Relaxed structures: Sr2Ca4La

One point defect at a time was put into Sr2Ca4La: Ca vacancy (next to 6 Ca and 6 Sr); Sr-on-La antisite. The perfect cell has 28 atoms. Its lattice was held, and the atoms relaxed.

Sr2Ca4La (P3m1), relaxed in PBEsol+SOC (our DFT code):
{"group": "P3m1", "cell": {"a": 3.9, "c": 22.516}, "sites": [["Ca", "1b", "1/3", "2/3", 0.5566], ["Ca", "1b", "1/3", "2/3", 0.8516], ["Ca", "1c", "2/3", "1/3", 0.1477], ["Ca", "1c", "2/3", "1/3", 0.4174], ["La", "1a", 0, 0, 0.2827], ["Sr", "1a", 0, 0, 0.7037], ["Sr", "1a", 0, 0, 0.9996]]}

Sr2Ca4La (P3m1), relaxed in r2SCAN+SOC (our DFT code):
{"group": "P3m1", "cell": {"a": 3.992, "c": 23.247}, "sites": [["Ca", "1b", "1/3", "2/3", 0.5565], ["Ca", "1b", "1/3", "2/3", 0.8511], ["Ca", "1c", "2/3", "1/3", 0.1472], ["Ca", "1c", "2/3", "1/3", 0.4186], ["La", "1a", 0, 0, 0.2835], ["Sr", "1a", 0, 0, 0.7032], ["Sr", "1a", 0, 0, 0.9992]]}

A neutral Ca vacancy (next to 6 Ca and 6 Sr) in Sr2Ca4La (P3m1), 28-atom cell, relaxed in r2SCAN (our DFT code):
{"group": "P3m1", "cell": {"a": 7.982, "c": 23.254}, "sites": [["Ca", "1a", 0, 0, 0.4404], ["Ca", "1c", "2/3", "1/3", 0.5816], ["Ca", "1c", "2/3", "1/3", 0.8551], ["Ca", "3d", 0.003, 0.5015, 0.1488], ["Ca", "3d", 0.1663, 0.3325, 0.854], ["Ca", "3d", 0.1665, 0.3329, 0.5807], ["Ca", "3d", 0.5012, 0.0024, 0.4425], ["La", "1b", "1/3", "2/3", 0.717], ["La", "3d", 0.3347, 0.1673, 0.7172], ["Sr", "1b", "1/3", "2/3", 0.299], ["Sr", "1b", "1/3", "2/3", 0.9989], ["Sr", "3d", 0.3347, 0.1674, 0.0038], ["Sr", "3d", 0.3352, 0.1676, 0.2938]]}

A neutral Ca vacancy (next to 6 Ca and 6 Sr) in Sr2Ca4La (P3m1), 28-atom cell, relaxed in PBEsol (Quantum ESPRESSO):
{"group": "P3m1", "cell": {"a": 7.8, "c": 22.512}, "sites": [["Ca", "1a", 0, 0, 0.4407], ["Ca", "1c", "2/3", "1/3", 0.5825], ["Ca", "1c", "2/3", "1/3", 0.8546], ["Ca", "3d", 0.0032, 0.5016, 0.1483], ["Ca", "3d", 0.1662, 0.3323, 0.8536], ["Ca", "3d", 0.1664, 0.3329, 0.5819], ["Ca", "3d", 0.5012, 0.0024, 0.4422], ["La", "1b", "1/3", "2/3", 0.7177], ["La", "3d", 0.3341, 0.1671, 0.7179], ["Sr", "1b", "1/3", "2/3", 0.2983], ["Sr", "1b", "1/3", "2/3", 0.9987], ["Sr", "3d", 0.3339, 0.1669, 0.0037], ["Sr", "3d", 0.3344, 0.1672, 0.293]]}

A neutral Ca vacancy (next to 6 Ca and 6 Sr) in Sr2Ca4La (P3m1), 28-atom cell, relaxed in PBEsol+SOC (our DFT code):
{"group": "P3m1", "cell": {"a": 7.801, "c": 22.516}, "sites": [["Ca", "1a", 0, 0, 0.4407], ["Ca", "1c", "2/3", "1/3", 0.5826], ["Ca", "1c", "2/3", "1/3", 0.8545], ["Ca", "3d", 0.0033, 0.5016, 0.1483], ["Ca", "3d", 0.1661, 0.3323, 0.8535], ["Ca", "3d", 0.1664, 0.3329, 0.582], ["Ca", "3d", 0.5012, 0.0023, 0.4422], ["La", "1b", "1/3", "2/3", 0.7177], ["La", "3d", 0.3339, 0.167, 0.7178], ["Sr", "1b", "1/3", "2/3", 0.2984], ["Sr", "1b", "1/3", "2/3", 0.9986], ["Sr", "3d", 0.3339, 0.1669, 0.0037], ["Sr", "3d", 0.3344, 0.1672, 0.293]]}

A neutral Ca vacancy (next to 6 Ca and 6 Sr) in Sr2Ca4La (P3m1), 28-atom cell, relaxed in r2SCAN+SOC (our DFT code):
{"group": "P3m1", "cell": {"a": 7.984, "c": 23.247}, "sites": [["Ca", "1a", 0, 0, 0.4405], ["Ca", "1c", "2/3", "1/3", 0.5816], ["Ca", "1c", "2/3", "1/3", 0.8551], ["Ca", "3d", 0.003, 0.5015, 0.1488], ["Ca", "3d", 0.1663, 0.3325, 0.854], ["Ca", "3d", 0.1665, 0.3329, 0.5808], ["Ca", "3d", 0.5012, 0.0024, 0.4425], ["La", "1b", "1/3", "2/3", 0.7169], ["La", "3d", 0.3345, 0.1673, 0.7172], ["Sr", "1b", "1/3", "2/3", 0.299], ["Sr", "1b", "1/3", "2/3", 0.9989], ["Sr", "3d", 0.3347, 0.1674, 0.0038], ["Sr", "3d", 0.3352, 0.1676, 0.2938]]}

A neutral Sr-on-La antisite in Sr2Ca4La (P3m1), 28-atom cell, relaxed in r2SCAN (our DFT code):
{"group": "P3m1", "cell": {"a": 7.982, "c": 23.254}, "sites": [["Ca", "1b", "1/3", "2/3", 0.5811], ["Ca", "1b", "1/3", "2/3", 0.8528], ["Ca", "1c", "2/3", "1/3", 0.149], ["Ca", "1c", "2/3", "1/3", 0.4415], ["Ca", "3d", 0.1667, 0.3334, 0.1494], ["Ca", "3d", 0.1668, 0.3336, 0.4427], ["Ca", "3d", 0.3364, 0.1682, 0.5788], ["Ca", "3d", 0.3366, 0.1683, 0.8554], ["La", "3d", 0.003, 0.5015, 0.7165], ["Sr", "1a", 0, 0, 0.0028], ["Sr", "1a", 0, 0, 0.2966], ["Sr", "1a", 0, 0, 0.7162], ["Sr", "3d", 0, 0.5, 0.2965], ["Sr", "3d", 0.0003, 0.5001, 0.0017]]}

A neutral Sr-on-La antisite in Sr2Ca4La (P3m1), 28-atom cell, relaxed in PBEsol (Quantum ESPRESSO):
{"group": "P3m1", "cell": {"a": 7.8, "c": 22.512}, "sites": [["Ca", "1b", "1/3", "2/3", 0.5825], ["Ca", "1b", "1/3", "2/3", 0.8521], ["Ca", "1c", "2/3", "1/3", 0.1486], ["Ca", "1c", "2/3", "1/3", 0.4413], ["Ca", "3d", 0.1666, 0.3333, 0.1489], ["Ca", "3d", 0.1668, 0.3337, 0.4427], ["Ca", "3d", 0.3375, 0.1687, 0.5798], ["Ca", "3d", 0.3376, 0.1688, 0.855], ["La", "3d", 0.0008, 0.5004, 0.7173], ["Sr", "1a", 0, 0, 0.0025], ["Sr", "1a", 0, 0, 0.2962], ["Sr", "1a", 0, 0, 0.7168], ["Sr", "3d", 0.0001, 0.5, 0.2959], ["Sr", "3d", 0.0002, 0.5001, 0.0014]]}

A neutral Sr-on-La antisite in Sr2Ca4La (P3m1), 28-atom cell, relaxed in PBEsol+SOC (our DFT code):
{"group": "P3m1", "cell": {"a": 7.801, "c": 22.516}, "sites": [["Ca", "1b", "1/3", "2/3", 0.5826], ["Ca", "1b", "1/3", "2/3", 0.8521], ["Ca", "1c", "2/3", "1/3", 0.1485], ["Ca", "1c", "2/3", "1/3", 0.4413], ["Ca", "3d", 0.1667, 0.3333, 0.1489], ["Ca", "3d", 0.1668, 0.3337, 0.4427], ["Ca", "3d", 0.3375, 0.1688, 0.5799], ["Ca", "3d", 0.3377, 0.1688, 0.8549], ["La", "3d", 0.0007, 0.5003, 0.7173], ["Sr", "1a", 0, 0, 0.0024], ["Sr", "1a", 0, 0, 0.2962], ["Sr", "1a", 0, 0, 0.7168], ["Sr", "3d", 0.0001, 0.5, 0.2958], ["Sr", "3d", 0.0002, 0.5001, 0.0014]]}

A neutral Sr-on-La antisite in Sr2Ca4La (P3m1), 28-atom cell, relaxed in r2SCAN+SOC (our DFT code):
{"group": "P3m1", "cell": {"a": 7.984, "c": 23.247}, "sites": [["Ca", "1b", "1/3", "2/3", 0.5812], ["Ca", "1b", "1/3", "2/3", 0.8528], ["Ca", "1c", "2/3", "1/3", 0.149], ["Ca", "1c", "2/3", "1/3", 0.4415], ["Ca", "3d", 0.1667, 0.3334, 0.1493], ["Ca", "3d", 0.1668, 0.3336, 0.4427], ["Ca", "3d", 0.3364, 0.1682, 0.5788], ["Ca", "3d", 0.3367, 0.1683, 0.8554], ["La", "3d", 0.0028, 0.5014, 0.7165], ["Sr", "1a", 0, 0, 0.0028], ["Sr", "1a", 0, 0, 0.2966], ["Sr", "1a", 0, 0, 0.7162], ["Sr", "3d", 0, 0.5, 0.2965], ["Sr", "3d", 0.0003, 0.5001, 0.0017]]}
